Crystal record: Rb3KNa2Li2Te4 (Fmm2)

This crystal was built from K2NaLiTe2 (P-4m2) by replacing 75% of the K by Rb in an ordered pattern.

We optimised the atoms and lattice with plane-wave HSE06 in VASP, keeping the symmetry. We then ran SCAN (VASP) and TASK (VASP) on the result. For comparison we relaxed it with the machine-learned potential PET-OMat-S.

Computing times, on virtual CPUs of a shared Intel Xeon server
Method | k-points | One run
HSE06 (VASP) | 2×2×2 | 4.7 min on 4 CPUs
r2SCAN (VASP) | 4×4×4 | 8.1 min on 2 CPUs
SCAN (VASP) | 4×4×4 | 8.5 min on 2 CPUs
TASK (VASP) | 4×4×4 | 25 min on 2 CPUs
DD-r2SCANH (VASP) | 2×2×2 | 3.1 min on 8 CPUs
PET-OMat-S | n/a | under 1 s on 1 CPU
One run is the wall time to compute the 12-atom cell from scratch, at fixed geometry with those k-points, plus any analysis of its bands, orbitals and charges, which differs between methods. One run of DD-r2SCANH (VASP) leaves out the run for its permittivity. Semilocal runs correct the energies, forces and stresses of HSE06 (VASP) for a coarse k-mesh, and a single run's time leaves them out.

Spin-orbit coupling is left out of the properties listed below, though the crystal holds Te. TASK is a meta-GGA for band gaps, whose exchange depends strongly on the kinetic energy density, with LDA correlation. The HSE06 k-mesh is coarse, which can put its gap about 0.05 eV off.

The crystal is orthorhombic (Fmm2). Its primitive cell in extended XYZ format, in Å:
12
Lattice="-5.061 5.0607 0 -5.061 -5.0607 0 5.061 0 8.1325" pbc="T T T"
Li -2.53 2.518 8.128
Li -2.53 -2.518 8.128
Na 5.035 0 8.129
Na 0.026 0 8.129
Rb -5.061 -2.53 2.766
Rb -5.061 2.53 2.766
Rb 2.53 0 5.335
K -2.53 0 5.431
Te 0 2.53 6.468
Te 0 -2.53 6.468
Te -7.591 0 1.607
Te -2.53 0 1.705

Band gap (eV): HSE06 gives 2.93, SCAN gives 2.67, TASK gives 4.71
Formation energy (eV/atom): HSE06 gives −1.137, PET-OMat-S gives −1.025
Volume per atom (Å³): HSE06 gives 34.71, PET-OMat-S gives 35.30
Bulk modulus (GPa): PET-OMat-S gives 17
Harmonic-mean electron mass (m_e): HSE06 gives 0.241, SCAN gives 0.251

In HSE06 the gap is nearly direct in this ordered cell; the valence edge is mainly Te p.

At 0 K, PET-OMat-S finds no imaginary vibration in a supercell of 48 atoms.